HfTaNi6 (P-6m2)

This crystal was derived from HfZrNi6 (P-6m2; itself made from ZrNi3 by substitution) by replacing Zr by Ta.

VASP relaxed the cell in PBEsol, with PBE PAW potentials (Ni, Hf_pv, Ta_pv), a 500 eV cutoff, Gaussian smearing of 0.1 eV. A copy was also relaxed with the machine-learned potential MACE-MPA-0 and PBE (Quantum ESPRESSO).

Computing times, on virtual CPUs of a shared server
Method | k-points | One run
PBEsol (VASP) | 9×9×9 | not given
PBE (Quantum ESPRESSO) | 9×9×9 | 2.3 min on 8 CPUs
r2SCAN+rVV10 (VASP) | 9×9×9 | not given
MACE-MPA-0 | n/a | under 1 s on 1 CPU
One run is the wall time to compute the 8-atom cell from scratch, at fixed geometry with those k-points, plus any analysis of its bands, orbitals and charges, which differs between methods.

The density of states is a broadened average over interpolated bands, and can be 20% or more from the value at the Fermi level itself. The properties listed below are for a state with no moment on Ni.

data_HfTaNi6
_symmetry_space_group_name_H-M 'P-6m2'
_symmetry_Int_Tables_number 187
_cell_length_a 5.131
_cell_length_b 5.131
_cell_length_c 4.252
_cell_angle_alpha 90
_cell_angle_beta 90
_cell_angle_gamma 120
loop_
_atom_site_label
_atom_site_fract_x
_atom_site_fract_y
_atom_site_fract_z
Ni1 0.1586 0.3172 0.5
Ni2 0.3243 0.1622 0
Ta1 0.6667 0.3333 0.5
Hf1 0.3333 0.6667 0

Property | PBEsol | MACE-MPA-0 | PBE
Formation energy (eV/atom) | −0.461 | −0.442 | −0.429
Volume per atom (Å³) | 12.12 | 12.62 | 12.65
Bulk modulus (GPa) | n/a | 205 | n/a
Density of states at E_F (states/eV per atom) | 0.46 | n/a | 0.47

It has no band gap in PBEsol, and the states at the Fermi level are mainly Ni d.

At 0 K, MACE-MPA-0 finds no imaginary vibration in a supercell of 64 atoms.